In3SbP3As (Amm2)

In3SbP3As was built from In3GaP3As (Amm2; itself made from In4P3As by substitution) by replacing Ga by Sb.

How was it computed?
We optimised the atoms and lattice with plane-wave r2SCAN in our DFT code, keeping the symmetry. For comparison we relaxed it with PBEsol (our DFT code), the hybrid HSE06 (our DFT code) and GAM (VASP).

Computing times, on virtual CPUs of a shared Intel Xeon server
Method | k-points | One run
r2SCAN (our DFT code) | 9×6×6 | 3.3 min on 2 CPUs
PBEsol (our DFT code) | 9×6×6 | 3.6 min on 1 CPU
GAM (VASP) | 9×6×6 | not given
r2SCAN+rVV10 (our DFT code) | 9×6×6 | 4.4 min on 1 CPU
HSE06 (our DFT code) | 9×6×6 | 2 min on 12 CPUs
HISS+SOC (our DFT code) | 9×6×6 | 13 min on 16 CPUs
One run is the wall time to compute the 8-atom cell from scratch, at fixed geometry with those k-points, plus any analysis of its bands, orbitals and charges, which differs between methods.

The cell's proportions changed by 33% as it relaxed. The formation energy's elemental references include orthorhombic P. GAM is a nonseparable gradient functional of the Minnesota family, made for molecules, including those with transition metals.

Where are the atoms?
Orthorhombic, Amm2 (No. 38), with a = 4.150 Å, b = 9.572 Å, c = 10.443 Å
P 4d (0, 0.219, 0.1109), 2b (1/2, 0, 0.8330)
Sb 2a (0, 0, 0.5681)
As 2b (1/2, 0, 0.4002)
In 2a (0, 0, 0.9759), 4e (1/2, 0.234, 0.2505)

Sb has 2 As at 2.72 and 2 P at 2.73 Å.

What is known of its stability?
At 0 K, r2SCAN finds no imaginary vibration at the zone centre, though PBEsol finds a vibration that is very soft or unstable.

What does the calculation predict?
Property | Method and value
Formation energy (eV/atom) | r2SCAN gives −0.135, PBEsol gives −0.026, HSE06 gives −0.097, GAM gives 0.102
Volume per atom (Å³) | r2SCAN gives 25.92, PBEsol gives 25.08, HSE06 gives 25.74, GAM gives 28.05
Bulk modulus (GPa) | HSE06 gives 49
Shear modulus (GPa) | HSE06 gives 28
Debye temperature from elasticity (K) | HSE06 gives 261
Highest TO phonon at Γ (cm⁻¹) | r2SCAN gives 348, PBEsol gives 340, HSE06 gives 358

It has no band gap in r2SCAN. The tight-binding model GFN1-xTB has no result, as it failed a test of convergence. The machine-learned potential MACE-MPA-0 has no result, as it relaxes the crystal to another structure.